Relaxed structures: LaScO3

In LaScO3, one O atom in 24 (4-fold site) was replaced by P, S or Se. All runs used one cell of 40 atoms, in which the atoms and the lattice relaxed.

LaScO3 (Pnma), relaxed in HSE06:
{"group": "Pnma", "cell": {"a": 5.791, "b": 8.085, "c": 5.66}, "sites": [["La", "4c", 0.0452, 0.25, 0.4881], ["O", "4c", 0.0342, 0.75, 0.0998], ["O", "8d", 0.2042, 0.5532, 0.7044], ["Sc", "4a", 0, 0, 0]]}

LaScO3 (Pnma), relaxed in r2SCAN+D3(BJ):
{"group": "Pnma", "cell": {"a": 5.775, "b": 8.07, "c": 5.664}, "sites": [["La", "4c", 0.0436, 0.25, 0.4894], ["O", "4c", 0.0314, 0.75, 0.0975], ["O", "8d", 0.2041, 0.5518, 0.7042], ["Sc", "4a", 0, 0, 0]]}

P substituting for O (4-fold site) in LaScO3 (Pnma), 1 in 24, spin-polarized, relaxed in HSE06:
40
Lattice="-5.8006 0 -5.7365 5.7267 0 -5.6616 -0.0369 -8.3627 -5.699" pbc="T T T"
O -1.301 -7.866 -15.448
La -0.043 -6.272 -14.249
O -0.334 -6.272 -11.955
Sc -0.083 -4.171 -11.371
Sc -0.078 -0.048 -11.422
La -2.789 -6.272 -11.267
La 3.107 -6.272 -11.006
O 0.1 -2.124 -10.817
O -4.088 -8.147 -10.351
O -4.088 -4.397 -10.351
O 1.579 -7.859 -10.155
O 1.579 -4.685 -10.155
O -1.277 -7.939 -9.739
O 4.499 -4.678 -9.712
O -1.277 -4.605 -9.739
O 3.03 -2.227 -9.156
O -2.734 -1.955 -9.194
La 0.128 -6.272 -8.598
Sc -2.966 -3.896 -8.637
Sc 2.798 -0.285 -8.6
Sc 2.794 -8.35 -8.492
Sc 2.794 -4.194 -8.492
La -0.291 -2.072 -8.454
P -2.939 -6.272 -8.064
O 2.681 -6.272 -7.972
O 1.141 -3.702 -7.372
O -4.595 -3.627 -7.375
O 1.168 -0.554 -7.337
O -1.666 -3.512 -6.956
O 4.049 -3.762 -6.884
O 4.098 -0.669 -6.918
O -1.714 -0.419 -6.921
O -0.117 -6.272 -6.205
La 2.586 -2.135 -5.783
La -3.178 -2.047 -5.82
Sc -0.041 -4.133 -5.723
Sc -0.046 -0.01 -5.672
O 0.137 -2.057 -5.118
La -0.254 -2.109 -2.755
O 1.178 -0.479 -1.673

P substituting for O (4-fold site) in LaScO3 (Pnma), 1 in 24, spin-polarized, relaxed in PBEsol:
40
Lattice="-5.7711 0 -5.7089 5.7038 0 -5.6407 -0.0337 -8.3015 -5.6748" pbc="T T T"
O -1.283 -7.804 -15.376
La 0.009 -6.226 -14.197
O -0.322 -6.226 -11.905
Sc -0.077 -4.147 -11.324
La -2.766 -6.226 -11.218
La 3.101 -6.226 -10.98
O 0.102 -2.107 -10.775
O -4.066 -8.082 -10.299
O -4.066 -4.371 -10.299
O 1.578 -7.799 -10.114
O 1.578 -4.653 -10.114
O -1.263 -7.886 -9.691
O -1.263 -4.567 -9.691
O 4.488 -4.648 -9.667
O -2.711 -1.935 -9.159
O 3.026 -2.216 -9.124
La 0.142 -6.226 -8.559
Sc -2.953 -3.866 -8.595
Sc 2.785 -0.285 -8.561
Sc 2.788 -8.28 -8.454
Sc 2.788 -4.172 -8.454
La -0.293 -2.055 -8.424
P -2.873 -6.226 -8.048
O 2.663 -6.226 -7.927
O 1.133 -3.672 -7.345
O -4.579 -3.619 -7.345
O 1.158 -0.532 -7.311
O -1.662 -3.488 -6.92
O 4.076 -0.663 -6.886
O -1.712 -0.417 -6.881
O 4.026 -3.734 -6.847
O -0.112 -6.226 -6.175
La 2.57 -2.119 -5.756
La -3.167 -2.031 -5.79
Sc -0.046 -4.106 -5.699
Sc 5.692 -0.044 -5.665
Sc -0.043 -0.003 -5.65
O 0.135 -2.043 -5.1
La -0.259 -2.096 -2.749
O 1.167 -0.478 -1.67

P substituting for O (4-fold site) in LaScO3 (Pnma), 1 in 24, spin-polarized, relaxed in r2SCAN:
40
Lattice="-5.8053 0 -5.7507 5.7376 0 -5.682 -0.0338 -8.3648 -5.7164" pbc="T T T"
O -1.291 -7.878 -15.493
La -0.036 -6.274 -14.282
O -0.321 -6.274 -11.972
Sc -0.073 -0.046 -11.456
Sc -0.078 -4.173 -11.407
La -2.798 -6.274 -11.313
La 3.116 -6.274 -11.053
O 0.095 -2.122 -10.862
O -4.086 -8.155 -10.378
O -4.086 -4.392 -10.378
O 1.591 -7.87 -10.193
O 1.591 -4.677 -10.193
O -1.266 -7.964 -9.76
O -1.266 -4.583 -9.76
O 4.514 -4.669 -9.743
O 3.03 -2.229 -9.176
O -2.742 -1.953 -9.211
Sc -2.968 -3.899 -8.657
La 0.136 -6.274 -8.623
Sc 2.804 -0.284 -8.623
Sc 2.804 -8.351 -8.52
Sc 2.804 -4.196 -8.52
La -0.283 -2.077 -8.491
P -2.931 -6.274 -8.094
O 2.701 -6.274 -8.007
O 1.143 -3.72 -7.401
O -4.604 -3.639 -7.398
O 1.168 -0.544 -7.364
O -1.668 -3.522 -6.97
O 4.054 -3.777 -6.902
O 4.103 -0.661 -6.936
O -1.718 -0.406 -6.936
O -0.098 -6.274 -6.216
La 2.599 -2.133 -5.795
La -3.172 -2.049 -5.829
Sc -0.039 -4.136 -5.74
Sc -0.044 -0.009 -5.69
O 0.129 -2.06 -5.146
La -0.25 -2.105 -2.775
O 1.177 -0.463 -1.684

P substituting for O (4-fold site) in LaScO3 (Pnma), 1 in 24, spin-polarized, relaxed in r2SCAN+D3(BJ):
40
Lattice="-5.7866 0 -5.7346 5.7194 0 -5.6663 -0.0336 -8.3311 -5.7005" pbc="T T T"
O -1.284 -7.852 -15.447
La -0.018 -6.248 -14.253
O -0.309 -6.248 -11.942
Sc -0.077 -4.16 -11.379
La -2.785 -6.248 -11.284
La 3.106 -6.248 -11.024
O 0.091 -2.113 -10.837
O -4.078 -8.115 -10.342
O -4.078 -4.381 -10.342
O 1.589 -7.846 -10.168
O 1.589 -4.651 -10.168
O -1.262 -7.931 -9.733
O -1.262 -4.565 -9.733
O 4.502 -4.644 -9.712
O -2.735 -1.944 -9.184
O 3.018 -2.221 -9.149
La 0.135 -6.248 -8.594
Sc -2.958 -3.884 -8.631
Sc 2.795 -0.281 -8.597
Sc 2.797 -8.315 -8.495
Sc 2.797 -4.181 -8.495
La -0.281 -2.069 -8.473
P -2.91 -6.248 -8.068
O 2.692 -6.248 -7.986
O 1.136 -3.709 -7.382
O -4.592 -3.63 -7.38
O 1.161 -0.536 -7.346
O 4.036 -3.765 -6.877
O -1.666 -3.513 -6.949
O 4.087 -0.653 -6.915
O -1.717 -0.401 -6.911
O -0.097 -6.248 -6.193
La 2.591 -2.122 -5.776
La -3.162 -2.044 -5.811
Sc -0.042 -4.12 -5.724
Sc -0.043 -0.005 -5.678
Sc 5.711 -0.045 -5.69
O 0.124 -2.053 -5.136
La -0.247 -2.096 -2.772
O 1.17 -0.456 -1.681

S substituting for O (4-fold site) in LaScO3 (Pnma), 1 in 24, relaxed in HSE06:
40
Lattice="-5.7772 0 -5.7084 5.7516 0 -5.6822 -0.0128 -8.3152 -5.6953" pbc="T T T"
O -1.23 -7.829 -15.416
La 0.056 -6.236 -14.234
O -0.291 -6.236 -11.924
Sc -0.027 -4.129 -11.377
La -2.72 -6.236 -11.261
La 3.134 -6.236 -11.016
O 0.168 -2.081 -10.824
O -4.053 -8.011 -10.29
O -4.053 -4.462 -10.29
O 1.637 -7.838 -10.169
O 1.637 -4.635 -10.169
O -1.188 -7.988 -9.729
O 4.547 -4.644 -9.708
O -1.188 -4.485 -9.729
O 3.05 -2.191 -9.153
O -2.714 -1.966 -9.166
La 0.111 -6.236 -8.611
Sc -2.919 -3.905 -8.619
Sc 2.845 -0.253 -8.606
Sc 2.828 -8.301 -8.495
Sc 2.828 -4.172 -8.495
La -0.256 -2.082 -8.474
S -2.915 -6.236 -8.018
O 2.699 -6.236 -7.977
O 1.171 -3.694 -7.364
O -4.572 -3.606 -7.372
O 1.193 -0.552 -7.359
O 4.071 -3.724 -6.888
O -1.655 -3.54 -6.931
O 4.11 -0.617 -6.918
O -1.694 -0.433 -6.901
O -0.142 -6.236 -6.233
La 2.617 -2.109 -5.795
La -3.147 -2.048 -5.808
Sc -0.018 -4.134 -5.716
Sc -0.014 -0.029 -5.682
O 0.181 -2.077 -5.128
La -0.243 -2.076 -2.779
O 1.184 -0.464 -1.669
Sc -0.005 -0.024 -0.021

S substituting for O (4-fold site) in LaScO3 (Pnma), 1 in 24, relaxed in PBEsol:
40
Lattice="-5.7504 0 -5.686 5.7273 0 -5.6623 -0.0116 -8.2602 -5.6741" pbc="T T T"
O -1.218 -7.775 -15.357
La 0.081 -6.195 -14.187
O -0.279 -6.195 -11.882
Sc -0.025 -4.104 -11.334
La -2.696 -6.195 -11.214
La 3.125 -6.195 -10.981
O 0.167 -2.067 -10.782
O -4.038 -7.949 -10.247
O -4.038 -4.441 -10.247
O 1.631 -7.785 -10.132
O 1.631 -4.605 -10.132
O -1.185 -7.929 -9.692
O 4.532 -4.615 -9.671
O -1.185 -4.461 -9.692
O 3.041 -2.182 -9.127
O -2.698 -1.948 -9.139
La 0.114 -6.195 -8.579
Sc -2.909 -3.877 -8.59
Sc 2.83 -0.253 -8.578
Sc 2.816 -8.241 -8.462
Sc 2.816 -4.149 -8.462
La -0.261 -2.063 -8.441
S -2.876 -6.195 -7.992
O 2.685 -6.195 -7.94
O 1.169 -3.663 -7.333
O -4.548 -3.59 -7.34
O 1.191 -0.54 -7.329
O 4.054 -3.695 -6.863
O -1.648 -3.521 -6.908
O 4.09 -0.609 -6.897
O -1.684 -0.435 -6.875
O -0.143 -6.195 -6.207
La 2.599 -2.091 -5.776
La -3.139 -2.039 -5.788
Sc -0.022 -4.107 -5.695
Sc -0.014 -0.026 -5.66
Sc 5.717 -0.023 -5.683
O 0.178 -2.064 -5.108
La -0.249 -2.067 -2.767
O 1.18 -0.467 -1.659

S substituting for O (4-fold site) in LaScO3 (Pnma), 1 in 24, relaxed in r2SCAN:
40
Lattice="-5.7887 0 -5.7242 5.7648 0 -5.6997 -0.0119 -8.3196 -5.712" pbc="T T T"
O -1.228 -7.843 -15.462
La 0.062 -6.24 -14.277
O -0.279 -6.24 -11.953
Sc -0.026 -4.133 -11.411
La -2.725 -6.24 -11.297
La 3.14 -6.24 -11.052
O 0.162 -2.082 -10.864
O -4.067 -8.016 -10.31
O -4.067 -4.464 -10.31
O 1.641 -7.85 -10.2
O 1.641 -4.63 -10.2
O -1.196 -7.997 -9.761
O -1.196 -4.483 -9.761
O 4.56 -4.637 -9.738
O 3.049 -2.193 -9.172
O -2.728 -1.967 -9.185
La 0.114 -6.24 -8.635
Sc -2.926 -3.907 -8.643
Sc 2.851 -0.252 -8.631
Sc 2.836 -8.305 -8.521
Sc 2.836 -4.175 -8.521
La -0.253 -2.08 -8.503
S -2.913 -6.24 -8.042
O 2.713 -6.24 -8.01
O 1.179 -3.705 -7.384
O -4.578 -3.618 -7.391
O 1.199 -0.542 -7.379
O -1.657 -3.552 -6.952
O 4.083 -3.734 -6.911
O 4.12 -0.608 -6.94
O -1.694 -0.425 -6.923
O -0.134 -6.24 -6.243
La -3.15 -2.052 -5.822
La 2.626 -2.108 -5.81
Sc -0.018 -4.135 -5.733
Sc -0.014 -0.027 -5.699
Sc 5.759 -0.024 -5.72
O 0.174 -2.078 -5.153
La -0.241 -2.08 -2.791
O 1.191 -0.455 -1.672

S substituting for O (4-fold site) in LaScO3 (Pnma), 1 in 24, relaxed in r2SCAN+D3(BJ):
40
Lattice="-5.7654 0 -5.7101 5.743 0 -5.6871 -0.0112 -8.2907 -5.6986" pbc="T T T"
O -1.22 -7.819 -15.426
La 0.057 -6.218 -14.234
O -0.272 -6.218 -11.913
Sc -0.024 -4.118 -11.384
La -2.717 -6.218 -11.272
La 3.129 -6.218 -11.035
O 0.157 -2.074 -10.842
O -4.047 -7.996 -10.291
O -4.047 -4.44 -10.291
O 1.637 -7.823 -10.178
O 1.637 -4.613 -10.178
O -1.187 -7.976 -9.732
O 4.545 -4.617 -9.716
O -1.187 -4.46 -9.732
O 3.034 -2.188 -9.15
O -2.72 -1.957 -9.162
La 0.119 -6.218 -8.617
Sc -2.914 -3.893 -8.621
Sc 2.84 -0.252 -8.61
Sc 2.828 -8.274 -8.503
Sc 2.828 -4.162 -8.503
La -0.248 -2.074 -8.486
S -2.898 -6.218 -8.03
O 2.714 -6.218 -7.993
O 1.173 -3.697 -7.369
O -4.562 -3.609 -7.373
O 1.192 -0.537 -7.361
O 4.066 -3.727 -6.894
O -1.654 -3.545 -6.934
O 4.101 -0.601 -6.922
O -1.688 -0.418 -6.905
O -0.126 -6.218 -6.226
La 2.619 -2.103 -5.794
La -3.135 -2.042 -5.806
Sc -0.019 -4.122 -5.72
Sc -0.013 -0.028 -5.686
Sc 5.735 -0.023 -5.708
O 0.169 -2.071 -5.143
La -0.237 -2.071 -2.787
O 1.184 -0.449 -1.671

Se substituting for O (4-fold site) in LaScO3 (Pnma), 1 in 24, relaxed in HSE06:
40
Lattice="-5.7633 0 -5.7243 5.7477 0 -5.7084 -0.0078 -8.3942 -5.7163" pbc="T T T"
O -1.211 -7.9 -15.493
La -0.179 -6.296 -14.128
O -0.362 -6.296 -11.843
Sc -0.022 -4.134 -11.386
La -2.785 -6.296 -11.288
La 3.151 -6.296 -11.031
O 0.168 -2.101 -10.863
O -3.965 -8.205 -10.409
O -3.965 -4.387 -10.409
O 1.637 -7.876 -10.195
O 1.637 -4.716 -10.195
O 4.552 -4.691 -9.769
O -1.152 -8.129 -9.717
O -1.152 -4.462 -9.717
O 3.051 -2.244 -9.202
O -2.705 -1.953 -9.21
La 0.109 -6.296 -8.686
Sc -2.914 -3.881 -8.66
Sc 2.841 -0.316 -8.652
Sc 2.821 -4.197 -8.544
La -0.242 -2.108 -8.5
Se -3.017 -6.296 -8.082
O 2.815 -6.296 -8.032
O 1.185 -3.737 -7.407
O -4.538 -3.582 -7.368
O 1.217 -0.615 -7.36
O 4.11 -3.781 -6.954
O -1.632 -3.543 -6.965
O 4.124 -0.654 -6.957
O -1.646 -0.416 -6.962
O -0.074 -6.296 -6.275
La 2.627 -2.158 -5.834
La -3.129 -2.039 -5.842
Sc -0.001 -4.169 -5.746
Sc -0.014 -0.063 -5.67
O 0.176 -2.096 -5.146
La -0.234 -2.089 -2.783
Sc 2.829 0 -2.827
O 1.193 -0.46 -1.691
Sc 0.007 -0.028 -0.029

Se substituting for O (4-fold site) in LaScO3 (Pnma), 1 in 24, relaxed in PBEsol:
40
Lattice="-5.7334 0 -5.7016 5.7226 0 -5.6905 -0.0054 -8.3407 -5.696" pbc="T T T"
O -1.197 -7.849 -15.438
La -0.164 -6.256 -14.073
O -0.345 -6.256 -11.792
Sc -0.017 -4.107 -11.343
La -2.752 -6.256 -11.238
La 3.144 -6.256 -11.002
O 0.168 -2.086 -10.824
O -3.941 -8.154 -10.374
O -3.941 -4.357 -10.374
O 1.63 -7.817 -10.159
O 1.63 -4.694 -10.159
O -1.148 -8.07 -9.68
O 4.537 -4.662 -9.737
O -1.148 -4.441 -9.68
O 3.041 -2.236 -9.178
O -2.687 -1.935 -9.183
La 0.114 -6.256 -8.658
Sc -2.904 -3.853 -8.63
Sc 2.824 -0.318 -8.624
Sc 2.809 -8.334 -8.513
Sc 2.809 -4.177 -8.513
La -0.245 -2.087 -8.468
Se -2.985 -6.256 -8.058
O 2.816 -6.256 -7.996
O 1.182 -3.707 -7.379
O -4.511 -3.568 -7.333
O 1.217 -0.603 -7.328
O 4.095 -3.756 -6.933
O -1.623 -3.526 -6.944
O 4.105 -0.644 -6.939
O -1.633 -0.414 -6.939
O -0.075 -6.256 -6.251
La 2.613 -2.145 -5.816
La -3.115 -2.025 -5.822
Sc -0.003 -4.146 -5.726
Sc -0.011 -0.063 -5.647
O 0.174 -2.084 -5.128
La -0.24 -2.083 -2.772
O 1.188 -0.464 -1.683
Sc 0.002 -0.024 -0.03

Se substituting for O (4-fold site) in LaScO3 (Pnma), 1 in 24, relaxed in r2SCAN:
40
Lattice="-5.7743 0 -5.7404 5.7605 0 -5.7264 -0.0069 -8.3984 -5.7334" pbc="T T T"
O -1.208 -7.914 -15.54
La -0.172 -6.299 -14.169
O -0.347 -6.299 -11.873
Sc -0.02 -4.138 -11.421
La -2.786 -6.299 -11.322
La 3.161 -6.299 -11.07
O 0.16 -2.102 -10.905
O -3.979 -8.212 -10.43
O -3.979 -4.386 -10.43
O 1.642 -7.886 -10.228
O 1.642 -4.712 -10.228
O -1.16 -8.134 -9.751
O 4.567 -4.683 -9.799
O -1.16 -4.464 -9.751
O 3.048 -2.245 -9.22
O -2.719 -1.954 -9.227
La 0.114 -6.299 -8.713
Sc -2.921 -3.884 -8.683
Sc 2.847 -0.315 -8.676
Sc 2.829 -8.396 -8.57
Sc 2.829 -4.202 -8.57
La -0.24 -2.105 -8.529
Se -3.014 -6.299 -8.107
O 2.828 -6.299 -8.063
O 1.192 -3.747 -7.429
O -4.544 -3.595 -7.387
O 1.223 -0.604 -7.38
O 4.121 -3.794 -6.977
O -1.634 -3.557 -6.986
O 4.133 -0.642 -6.979
O -1.646 -0.405 -6.984
O -0.068 -6.299 -6.284
La -3.131 -2.041 -5.855
Sc -0.001 -4.172 -5.763
La 2.637 -2.158 -5.848
Sc -0.013 -0.061 -5.688
O 0.167 -2.097 -5.172
La -0.233 -2.095 -2.796
O 1.199 -0.452 -1.695
Sc 0.005 -0.027 -0.029

Se substituting for O (4-fold site) in LaScO3 (Pnma), 1 in 24, relaxed in r2SCAN+D3(BJ):
40
Lattice="-5.7517 0 -5.7254 5.7385 0 -5.7118 -0.0066 -8.3681 -5.7186" pbc="T T T"
O -1.201 -7.89 -15.497
La -0.161 -6.276 -14.133
O -0.34 -6.276 -11.836
Sc -0.02 -4.126 -11.395
La -2.784 -6.276 -11.3
La 3.15 -6.276 -11.046
O 0.156 -2.093 -10.879
O -3.965 -8.182 -10.402
O -3.965 -4.37 -10.402
O 1.639 -7.861 -10.207
O 1.639 -4.691 -10.207
O 4.551 -4.663 -9.771
O -1.15 -8.114 -9.72
O -1.15 -4.438 -9.72
O 3.032 -2.239 -9.197
O -2.713 -1.945 -9.203
La 0.117 -6.276 -8.687
Sc -2.91 -3.87 -8.661
Sc 2.835 -0.314 -8.654
Sc 2.82 -8.364 -8.549
Sc 2.82 -4.188 -8.549
La -0.236 -2.099 -8.511
Se -2.991 -6.276 -8.088
O 2.816 -6.276 -8.046
O 1.185 -3.739 -7.41
O -4.53 -3.588 -7.368
O 1.216 -0.596 -7.362
O 4.101 -3.785 -6.956
O -1.632 -3.551 -6.966
O 4.113 -0.633 -6.959
O -1.644 -0.399 -6.963
O -0.059 -6.276 -6.263
La 2.629 -2.147 -5.832
La -3.116 -2.037 -5.839
Sc -0.004 -4.157 -5.747
Sc -0.013 -0.058 -5.676
O 0.163 -2.091 -5.161
La -0.229 -2.086 -2.792
O 1.191 -0.445 -1.691
Sc 0.002 -0.027 -0.028
